Trigonal Ba5Ta2Nb2O15 from first principles

The starting structure is that of Ba5Ta4O15 (P-3m1), with half of the Ta replaced by Nb in one ordered arrangement.

How was it computed?
The geometry is from PBEsol (our DFT code, 420 eV cutoff) under symmetry constraints. Single-point runs followed with the hybrid HSE06@PBE (GPAW).

Computing times, on virtual CPUs of a shared Intel Xeon (Granite Rapids) server
Method | k-points | One run
PBEsol (our DFT code) | 4×4×2 | 23 s on 1 CPU
r2SCAN (our DFT code) | 4×4×2 | 61 s on 1 CPU
HSE06@PBE (GPAW) | 2×2×1 | not given
One run is the wall time to compute the 24-atom cell from scratch, at fixed geometry with those k-points, plus any analysis of its bands, orbitals and charges, which differs between methods.

Where are the atoms?
The crystal is trigonal (P-3m1). Its primitive cell in extended XYZ format, in Å:
24
Lattice="5.7673 0 0 -2.8837 4.9947 0 0 0 11.7323" pbc="T T T"
O 1.425 0.822 4.553
O 2.884 3.311 9.477
O 4.343 0.822 4.553
O 4.309 0.842 9.477
O 0 1.645 7.179
O 1.442 2.497 0
O -1.442 2.497 0
O 2.884 3.35 4.553
O 2.884 0 0
O 1.426 4.153 2.255
O 1.458 0.842 9.477
O -1.426 4.153 2.255
O 0 1.684 2.255
O -1.459 4.172 7.179
O 1.459 4.172 7.179
Nb 0 0 8.015
Nb 0 0 3.717
Ba 0 3.33 9.254
Ba 0 0 0
Ba 2.884 1.665 6.691
Ba 0 3.33 5.041
Ba 2.884 1.665 2.478
Ta 2.884 1.665 10.507
Ta 0 3.33 1.226

What does the calculation predict?
Band gap (eV): PBEsol gives 3.19, HSE06@PBE gives 5.00
Formation energy (eV/atom): PBEsol gives −3.076
Volume per atom (Å³): PBEsol gives 14.08
Bulk modulus (GPa): PBEsol gives 125

In PBEsol the gap is nearly direct; the valence edge is mainly O p; the conduction edge is mainly Ta d.

What has been measured?
The measured lattice constant a is 5.79 Å (Jawahar, 2002; one of 2 reports), while PBEsol gives 5.767 Å. The measured lattice constant c is 11.79 Å (Jawahar, 2002; one of 2 reports), while PBEsol gives 11.732 Å. The measured volume per atom is 14.26 Å³ (Jawahar, 2002; one of 2 reports), while PBEsol gives 14.08 Å³.

What is known of its stability?
At 0 K, PBEsol finds no imaginary vibration at the zone centre.